Relaxed structures: V2SSe3

Biaxial strain was applied to V2SSe3 in the (001) plane. Positive strain is tensile. Indices refer to the conventional cell of the ordered crystal (Pmn21). On the hexagonal axes of the simpler crystal in which S and Se aren't told apart, (001) is of the type {0001}. The atoms and the rest of the lattice relaxed, so that the only stress is the imposed one.

V2SSe3 (Pmn21), -1.5% biaxial strain in the (001) plane, spin-polarized, relaxed in r2SCAN+rVV10 (VASP):
{"group": "Pmn2_1", "cell": {"a": 3.287, "b": 5.825, "c": 12.372}, "sites": [["S", "2a", 0, 0.7512, 0.1166], ["Se", "2a", 0, 0.0783, 0.3693], ["Se", "2a", 0, 0.415, 0.8778], ["Se", "2a", 0, 0.7442, 0.6224], ["V", "2a", 0, 0.0658, 0.0027], ["V", "2a", 0, 0.3949, 0.4999]]}

V2SSe3 (Pmn21), -1.5% biaxial strain in the (001) plane, spin-polarized, relaxed in rev-vdW-DF2 (VASP):
{"group": "Pmn2_1", "cell": {"a": 3.234, "b": 5.606, "c": 12.413}, "sites": [["S", "2a", 0, 0.75, 0.1156], ["Se", "2a", 0, 0.0793, 0.3695], ["Se", "2a", 0, 0.4157, 0.8714], ["Se", "2a", 0, 0.7469, 0.6298], ["V", "2a", 0, 0.0774, 0.0018], ["V", "2a", 0, 0.4077, 0.5006]]}

V2SSe3 (Pmn21), +1.5% biaxial strain in the (001) plane, spin-polarized, relaxed in r2SCAN+rVV10 (VASP):
{"group": "Pmn2_1", "cell": {"a": 3.387, "b": 6.003, "c": 12.063}, "sites": [["S", "2a", 0, 0.7485, 0.1173], ["Se", "2a", 0, 0.078, 0.3684], ["Se", "2a", 0, 0.4146, 0.8795], ["Se", "2a", 0, 0.746, 0.6205], ["V", "2a", 0, 0.0593, 0.0044], ["V", "2a", 0, 0.3915, 0.4986]]}

V2SSe3 (Pmn21), +1.5% biaxial strain in the (001) plane, spin-polarized, relaxed in rev-vdW-DF2 (VASP):
{"group": "Pmn2_1", "cell": {"a": 3.332, "b": 5.777, "c": 12.2}, "sites": [["S", "2a", 0, 0.7491, 0.116], ["Se", "2a", 0, 0.0783, 0.3691], ["Se", "2a", 0, 0.4154, 0.873], ["Se", "2a", 0, 0.7476, 0.6278], ["V", "2a", 0, 0.0728, 0.0025], ["V", "2a", 0, 0.404, 0.5004]]}

V2SSe3 (Pmn21), +3% biaxial strain in the (001) plane, spin-polarized, relaxed in r2SCAN+rVV10 (VASP):
{"group": "Pmn2_1", "cell": {"a": 3.437, "b": 6.091, "c": 11.822}, "sites": [["S", "2a", 0, 0.7496, 0.1211], ["Se", "2a", 0, 0.0869, 0.3646], ["Se", "2a", 0, 0.4103, 0.8835], ["Se", "2a", 0, 0.7486, 0.6166], ["V", "2a", 0, 0.0493, 0.0003], ["V", "2a", 0, 0.3881, 0.5026]]}

V2SSe3 (Pmn21), +3% biaxial strain in the (001) plane, spin-polarized, relaxed in rev-vdW-DF2 (VASP):
{"group": "Pmn2_1", "cell": {"a": 3.381, "b": 5.862, "c": 12.077}, "sites": [["S", "2a", 0, 0.7495, 0.1164], ["Se", "2a", 0, 0.0772, 0.3685], ["Se", "2a", 0, 0.4161, 0.8743], ["Se", "2a", 0, 0.7467, 0.6265], ["V", "2a", 0, 0.0694, 0.0029], ["V", "2a", 0, 0.3997, 0.5001]]}

V2SSe3 (Pmn21), +3% biaxial strain in the (001) plane, other dimensions held, spin-polarized, relaxed in r2SCAN+rVV10 (VASP):
{"group": "Pmn2_1", "cell": {"a": 3.437, "b": 6.091, "c": 12.226}, "sites": [["S", "2a", 0, 0.7475, 0.1144], ["Se", "2a", 0, 0.0765, 0.3713], ["Se", "2a", 0, 0.4156, 0.8826], ["Se", "2a", 0, 0.7468, 0.6173], ["V", "2a", 0, 0.0576, 0.0058], ["V", "2a", 0, 0.3904, 0.4973]]}

V2SSe3 (Pmn21), +3% biaxial strain in the (001) plane, other dimensions held, spin-polarized, relaxed in rev-vdW-DF2 (VASP):
{"group": "Pmn2_1", "cell": {"a": 3.381, "b": 5.862, "c": 12.319}, "sites": [["S", "2a", 0, 0.7489, 0.114], ["Se", "2a", 0, 0.078, 0.3709], ["Se", "2a", 0, 0.4155, 0.876], ["Se", "2a", 0, 0.7474, 0.6247], ["V", "2a", 0, 0.07, 0.0029], ["V", "2a", 0, 0.4014, 0.5001]]}
